Relaxed structures: MgHg2ZnTe4

In MgHg2ZnTe4, every Mg atom was replaced by Be, Cd or Pb. Each began in the structure of MgHg2ZnTe4, and the atoms and the lattice relaxed within its symmetry.

MgHg2ZnTe4 (R3m), relaxed in HSE06 (VASP):
{"group": "R3m", "cell": {"a": 4.553, "c": 44.531}, "sites": [["Hg", "3a", 0, 0, 0.2479], ["Hg", "3a", 0, 0, 0.7512], ["Mg", "3a", 0, 0, 0.0005], ["Te", "3a", 0, 0, 0.1843], ["Te", "3a", 0, 0, 0.4405], ["Te", "3a", 0, 0, 0.6876], ["Te", "3a", 0, 0, 0.9376], ["Zn", "3a", 0, 0, 0.5004]]}

BeHg2ZnTe4 (R3m), relaxed in PBEsol (VASP):
{"group": "R3m", "cell": {"a": 4.366, "c": 43.121}, "sites": [["Be", "3a", 0, 0, 0.9999], ["Hg", "3a", 0, 0, 0.2537], ["Hg", "3a", 0, 0, 0.7493], ["Te", "3a", 0, 0, 0.0558], ["Te", "3a", 0, 0, 0.3182], ["Te", "3a", 0, 0, 0.5601], ["Te", "3a", 0, 0, 0.8135], ["Zn", "3a", 0, 0, 0.4995]]}

BeHg2ZnTe4 (R3m), relaxed in r2SCAN (VASP):
{"group": "R3m", "cell": {"a": 4.399, "c": 43.557}, "sites": [["Be", "3a", 0, 0, 0.9998], ["Hg", "3a", 0, 0, 0.2506], ["Hg", "3a", 0, 0, 0.7463], ["Te", "3a", 0, 0, 0.1865], ["Te", "3a", 0, 0, 0.4401], ["Te", "3a", 0, 0, 0.682], ["Te", "3a", 0, 0, 0.9442], ["Zn", "3a", 0, 0, 0.5004]]}

CdHg2ZnTe4 (R3m), relaxed in HSE06 (VASP):
{"group": "R3m", "cell": {"a": 4.567, "c": 44.804}, "sites": [["Cd", "3a", 0, 0, 0.0001], ["Hg", "3a", 0, 0, 0.248], ["Hg", "3a", 0, 0, 0.7527], ["Te", "3a", 0, 0, 0.0634], ["Te", "3a", 0, 0, 0.3112], ["Te", "3a", 0, 0, 0.5591], ["Te", "3a", 0, 0, 0.8159], ["Zn", "3a", 0, 0, 0.4996]]}

CdHg2ZnTe4 (R3m), relaxed in PBEsol (VASP):
{"group": "R3m", "cell": {"a": 4.527, "c": 44.38}, "sites": [["Cd", "3a", 0, 0, 0.0001], ["Hg", "3a", 0, 0, 0.248], ["Hg", "3a", 0, 0, 0.7529], ["Te", "3a", 0, 0, 0.0633], ["Te", "3a", 0, 0, 0.3112], ["Te", "3a", 0, 0, 0.5588], ["Te", "3a", 0, 0, 0.8162], ["Zn", "3a", 0, 0, 0.4995]]}

CdHg2ZnTe4 (R3m), relaxed in r2SCAN (VASP):
{"group": "R3m", "cell": {"a": 4.565, "c": 44.797}, "sites": [["Cd", "3a", 0, 0, 0.9999], ["Hg", "3a", 0, 0, 0.2471], ["Hg", "3a", 0, 0, 0.752], ["Te", "3a", 0, 0, 0.1838], ["Te", "3a", 0, 0, 0.4413], ["Te", "3a", 0, 0, 0.6888], ["Te", "3a", 0, 0, 0.9367], ["Zn", "3a", 0, 0, 0.5004]]}

PbHg2ZnTe4 (R3m), unstable to distortion according to a learned potential, relaxed in WC (SIESTA):
{"group": "R3m", "cell": {"a": 4.516, "c": 47.356}, "sites": [["Hg", "3a", 0, 0, 0.2416], ["Hg", "3a", 0, 0, 0.7579], ["Pb", "3a", 0, 0, 0.9977], ["Te", "3a", 0, 0, 0.1817], ["Te", "3a", 0, 0, 0.4441], ["Te", "3a", 0, 0, 0.6982], ["Te", "3a", 0, 0, 0.9287], ["Zn", "3a", 0, 0, 0.5001]]}

CdHg2ZnTe4 (R3m), held on the lattice of MgHg2ZnTe4, relaxed in HSE06 (VASP):
{"group": "R3m", "cell": {"a": 4.552, "c": 44.494}, "sites": [["Cd", "3a", 0, 0, 0], ["Hg", "3a", 0, 0, 0.248], ["Hg", "3a", 0, 0, 0.7526], ["Te", "3a", 0, 0, 0.0635], ["Te", "3a", 0, 0, 0.3112], ["Te", "3a", 0, 0, 0.5591], ["Te", "3a", 0, 0, 0.816], ["Zn", "3a", 0, 0, 0.4995]]}

CdHg2ZnTe4 (R3m), held on the lattice of MgHg2ZnTe4, relaxed in PBEsol (VASP):
{"group": "R3m", "cell": {"a": 4.52, "c": 44.195}, "sites": [["Cd", "3a", 0, 0, 0.0001], ["Hg", "3a", 0, 0, 0.2479], ["Hg", "3a", 0, 0, 0.7528], ["Te", "3a", 0, 0, 0.0633], ["Te", "3a", 0, 0, 0.3113], ["Te", "3a", 0, 0, 0.5588], ["Te", "3a", 0, 0, 0.8163], ["Zn", "3a", 0, 0, 0.4994]]}

CdHg2ZnTe4 (R3m), held on the lattice of MgHg2ZnTe4, relaxed in r2SCAN (VASP):
{"group": "R3m", "cell": {"a": 4.551, "c": 44.533}, "sites": [["Cd", "3a", 0, 0, 0.9999], ["Hg", "3a", 0, 0, 0.2471], ["Hg", "3a", 0, 0, 0.7521], ["Te", "3a", 0, 0, 0.1837], ["Te", "3a", 0, 0, 0.4413], ["Te", "3a", 0, 0, 0.6888], ["Te", "3a", 0, 0, 0.9367], ["Zn", "3a", 0, 0, 0.5005]]}
